Computed properties of La3In2Ga (P-3m1)

The starting structure is a calculated one from the Alexandria database (agm005716942).

How was it computed?
The geometry is from r2SCAN (our DFT code, 500 eV cutoff) under symmetry constraints. Single-point runs followed with the hybrid HSE06 (our DFT code). Values from PBEsol (our DFT code) and the machine-learned potential PET-OMAD-S follow a separate relaxation.

Computing times, on virtual CPUs of a shared AMD EPYC server
Method | k-points | One run
r2SCAN (our DFT code) | 7×7×5 | 37 s on 1 CPU
r2SCAN (VASP) | 7×7×5 | not given
PBEsol (our DFT code) | 7×7×5 | 24 s on 1 CPU
r2SCAN+SOC (our DFT code) | 7×7×5 | 91 s on 1 CPU
TM (VASP) | 7×7×5 | not given
HSE06 (our DFT code) | 7×7×5 | 42 s on 6 CPUs
PET-OMAD-S | n/a | under 1 s on 1 CPU
One run is the wall time to compute the 6-atom cell from scratch, at fixed geometry with those k-points, plus any analysis of its bands, orbitals and charges, which differs between methods.

HSE06 tends to make a metal's bands too wide and its moments too large, so a GGA is often nearer to measurement. The density of states is a broadened average over interpolated bands, and can be 20% or more from the value at the Fermi level itself.

Where are the atoms?
The crystal is trigonal (P-3m1). Its primitive cell in extended XYZ format, in Å:
6
Lattice="5.5065 0 0 -2.7532 4.7687 0 0 0 6.7732" pbc="T T T"
Ga 0 0 3.387
In 0 3.179 5.726
In 2.753 1.59 1.047
La 0 0 0
La 0 3.179 2.371
La 2.753 1.59 4.403

What does the calculation predict?
Property | Method and value
Formation energy (eV/atom) | r2SCAN gives −0.623, PBEsol gives −0.525, PET-OMAD-S gives −0.538
Volume per atom (Å³) | r2SCAN gives 29.64, PBEsol gives 28.28, PET-OMAD-S gives 27.92
Bulk modulus (GPa) | PBEsol gives 55
Density of states at E_F (states/eV per atom) | r2SCAN gives 0.46, HSE06 gives 0.34, PBEsol gives 0.61
Shear modulus (GPa) | PBEsol gives 23
Debye temperature from elasticity (K) | PBEsol gives 198
Highest phonon at Γ (cm⁻¹) | PBEsol gives 145, PET-OMAD-S gives 130

It has no band gap in r2SCAN. It has none in HSE06 either.

What is known of its stability?
At 0 K, PBEsol finds no imaginary vibration at the zone centre, though PET-OMAD-S finds almost no stiffness against one strain.